Hf3Fe (Cmcm)

Hf3Fe was built from Zr3Fe (Cmcm) by replacing Zr by Hf.

Method
We optimised the atoms and lattice with plane-wave r2SCAN in VASP, keeping the symmetry. We then ran SG4 (VASP) on the result. For comparison we relaxed it with PBEsol (GPAW) and the machine-learned potential SevenNet-0.

Computing times, on virtual CPUs of a shared Intel Xeon server
Method | k-points | One run
r2SCAN (VASP) | 12×12×4 | not given
r2SCAN (GPAW) | 12×12×4 | 8.3 min on 8 CPUs
PBEsol (GPAW) | 12×12×4 | 2.7 min on 8 CPUs
SG4 (VASP) | 12×12×4 | not given
SevenNet-0 | n/a | under 1 s on 1 CPU
One run is the wall time to compute the 8-atom cell from scratch, at fixed geometry with those k-points, plus any analysis of its bands, orbitals and charges, which differs between methods.

The properties listed below are for a state with no moment on Fe. SG4 is a GGA for solids, built on the semiclassical atom's expansion to fourth order. The density of states is a broadened average over interpolated bands, and can be 20% or more from the value at the Fermi level itself.

Structure
The crystal is orthorhombic (Cmcm). Its primitive cell in JSON:
{"lattice_angstrom": [[1.6092, -5.4088, 0.0], [1.6092, 5.4088, 0.0], [0.0, 0.0, 8.7539]], "species": ["Fe", "Fe", "Hf", "Hf", "Hf", "Hf", "Hf", "Hf"], "fractional": [[0.2384, 0.7616, 0.25], [0.7616, 0.2384, 0.75], [0.9265, 0.0735, 0.25], [0.0735, 0.9265, 0.75], [0.6381, 0.3619, 0.0626], [0.3619, 0.6381, 0.9374], [0.3619, 0.6381, 0.5626], [0.6381, 0.3619, 0.4374]]}

Properties
Property | r2SCAN | PBEsol | SevenNet-0 | SG4
Formation energy (eV/atom) | −0.015 | −0.157 | −0.191 | n/a
Volume per atom (Å³) | 19.05 | 18.68 | 19.49 | n/a
Bulk modulus (GPa) | n/a | n/a | 96 | n/a
Density of states within 0.4 eV of E_F (states/eV per atom) | 1.08 | 1.16 | n/a | 1.17

It has no band gap in r2SCAN, and the states at the Fermi level are mainly Hf d and Fe d.

Stability
At 0 K, SevenNet-0 finds no imaginary vibration in a supercell of 64 atoms.